Monoclinic Mg4CdO5 from first principles

This crystal was modelled from Mg4ZnO5 (C2/m) by replacing Zn by Cd.

How was it computed?
Structure relaxed by r2SCAN in the program VASP. Also run on that structure: the hybrid HSE06 (VASP).

Computing times, on virtual CPUs of a shared Intel Xeon server
Method | k-points | One run
r2SCAN (VASP) | 8×8×8 | 4.4 min on 6 CPUs
LAK (VASP) | 8×8×8 | 12 min on 2 CPUs
HSE06 (VASP) | 5×5×5 | 15 min on 16 CPUs
One run is the wall time to compute the 10-atom cell from scratch, at fixed geometry with those k-points, plus any analysis of its bands, orbitals and charges, which differs between methods. Semilocal runs correct the energies, forces and stresses of HSE06 (VASP) for a coarse k-mesh, and a single run's time leaves them out.

For the thermal conductivity, force constants were fitted to randomly displaced supercells, with k-meshes of their own, for the phonons' Boltzmann equation with three-phonon, four-phonon and isotope scattering. The crystal is perfect, ordered and at its 0 K volume, and conduction and scattering by electrons are left out. With r2SCAN or PBEsol, half of about 90 measured crystals came within a fifth and nine in ten within a factor of 2, not counting the softest and most anharmonic, for which no value is given. Heat that tunnels between modes is added, by Wigner's formula. Where no program gave Born charges under r2SCAN, PBEsol's were used, which in eleven tests changed a value by up to 4%. A random alloy can conduct several times less than an ordered one, and tens of times less if its masses differ widely. A learned potential lacks long-range dipole forces, and is typically 10 to 25% from DFT. The HSE06 k-mesh is coarse, which can put its gap about 0.05 eV off.

Where are the atoms?
data_Mg4CdO5
_symmetry_space_group_name_H-M 'C2/m'
_symmetry_Int_Tables_number 12
_cell_length_a 10.143
_cell_length_b 3.04
_cell_length_c 7.533
_cell_angle_alpha 90
_cell_angle_beta 119.51
_cell_angle_gamma 90
loop_
_atom_site_label
_atom_site_fract_x
_atom_site_fract_y
_atom_site_fract_z
O1 0 0 0.5
O2 0.2071 0 0.3147
O3 0.3904 0 0.1161
Mg1 0.1988 0 0.7926
Mg2 0.4016 0 0.5965
Cd1 0 0 0

What does the calculation predict?
Property | Method and value
Band gap (eV) | r2SCAN gives 3.49, HSE06 gives 4.41
Formation energy (eV/atom) | r2SCAN gives −2.621
Volume per atom (Å³) | r2SCAN gives 10.11
Mean lattice thermal conductivity at 300 K (W/(m K)) | r2SCAN gives 8.40

In r2SCAN the gap is indirect; the valence edge is mainly O p; the conduction edge is mainly O s, Cd s and Mg s.

What is known of its stability?
At 0 K, r2SCAN finds no imaginary vibration at the zone centre.